Relaxed structures: CaLa2GeO6

In CaLa2GeO6, every Ge atom was replaced by Si or Pb. Each began in the structure of CaLa2GeO6, and the atoms and the lattice relaxed within its symmetry.

CaLa2GeO6 (R-3), relaxed in PBEsol (VASP):
{"group": "R-3", "cell": {"a": 5.777, "c": 13.487}, "sites": [["Ca", "3a", 0, 0, 0], ["Ge", "3b", 0, 0, 0.5], ["La", "6c", 0, 0, 0.2589], ["O", "18f", 0.0396, 0.4285, 0.2484]]}

CaLa2GeO6 (R-3), relaxed in r2SCAN (VASP):
{"group": "R-3", "cell": {"a": 5.793, "c": 13.594}, "sites": [["Ca", "3a", 0, 0, 0], ["Ge", "3b", 0, 0, 0.5], ["La", "6c", 0, 0, 0.2578], ["O", "18f", 0.0399, 0.4303, 0.2475]]}

CaLa2GeO6 (R-3), relaxed in N12 (VASP):
{"group": "R-3", "cell": {"a": 5.749, "c": 13.497}, "sites": [["Ca", "3a", 0, 0, 0], ["Ge", "3b", 0, 0, 0.5], ["La", "6c", 0, 0, 0.2587], ["O", "18f", 0.04, 0.4288, 0.2479]]}

CaLa2SiO6 (R-3), relaxed in HSE06 (VASP):
{"group": "R-3", "cell": {"a": 5.667, "c": 13.314}, "sites": [["Ca", "3a", 0, 0, 0], ["La", "6c", 0, 0, 0.2563], ["O", "18f", 0.0468, 0.4445, 0.2446], ["Si", "3b", 0, 0, 0.5]]}

CaLa2SiO6 (R-3), relaxed in PBEsol (VASP):
{"group": "R-3", "cell": {"a": 5.653, "c": 13.265}, "sites": [["Ca", "3a", 0, 0, 0], ["La", "6c", 0, 0, 0.2557], ["O", "18f", 0.0451, 0.444, 0.245], ["Si", "3b", 0, 0, 0.5]]}

CaLa2SiO6 (R-3), relaxed in N12 (VASP):
{"group": "R-3", "cell": {"a": 5.621, "c": 13.255}, "sites": [["Ca", "3a", 0, 0, 0], ["La", "6c", 0, 0, 0.2555], ["O", "18f", 0.0455, 0.4453, 0.2445], ["Si", "3b", 0, 0, 0.5]]}

CaLa2PbO6 (R-3), relaxed in PBEsol (VASP):
{"group": "R-3", "cell": {"a": 6.034, "c": 14.627}, "sites": [["Ca", "3a", 0, 0, 0], ["La", "6c", 0, 0, 0.2738], ["O", "18f", 0.0318, 0.401, 0.258], ["Pb", "3b", 0, 0, 0.5]]}

CaLa2PbO6 (R-3), relaxed in r2SCAN (VASP):
{"group": "R-3", "cell": {"a": 6.06, "c": 14.634}, "sites": [["Ca", "3a", 0, 0, 0], ["La", "6c", 0, 0, 0.271], ["O", "18f", 0.0306, 0.4008, 0.2566], ["Pb", "3b", 0, 0, 0.5]]}

CaLa2PbO6 (R-3), relaxed in N12 (VASP):
{"group": "R-3", "cell": {"a": 6.015, "c": 14.672}, "sites": [["Ca", "3a", 0, 0, 0], ["La", "6c", 0, 0, 0.274], ["O", "18f", 0.0319, 0.4, 0.2577], ["Pb", "3b", 0, 0, 0.5]]}

CaLa2PbO6 (R-3), held on the lattice of CaLa2GeO6, relaxed in HSE06 (VASP):
{"group": "R-3", "cell": {"a": 5.788, "c": 13.557}, "sites": [["Ca", "3a", 0, 0, 0], ["La", "6c", 0, 0, 0.2547], ["O", "18f", 0.0145, 0.3974, 0.2521], ["Pb", "3b", 0, 0, 0.5]]}

CaLa2PbO6 (R-3), held on the lattice of CaLa2GeO6, relaxed in PBEsol (VASP):
{"group": "R-3", "cell": {"a": 5.777, "c": 13.487}, "sites": [["Ca", "3a", 0, 0, 0], ["La", "6c", 0, 0, 0.2541], ["O", "18f", 0.012, 0.3957, 0.2525], ["Pb", "3b", 0, 0, 0.5]]}

CaLa2PbO6 (R-3), held on the lattice of CaLa2GeO6, relaxed in r2SCAN (VASP):
{"group": "R-3", "cell": {"a": 5.793, "c": 13.595}, "sites": [["Ca", "3a", 0, 0, 0], ["La", "6c", 0, 0, 0.2533], ["O", "18f", 0.0122, 0.3967, 0.2517], ["Pb", "3b", 0, 0, 0.5]]}

CaLa2PbO6 (R-3), held on the lattice of CaLa2GeO6, relaxed in N12 (VASP):
{"group": "R-3", "cell": {"a": 5.749, "c": 13.497}, "sites": [["Ca", "3a", 0, 0, 0], ["La", "6c", 0, 0, 0.2535], ["O", "18f", 0.0114, 0.3947, 0.2519], ["Pb", "3b", 0, 0, 0.5]]}
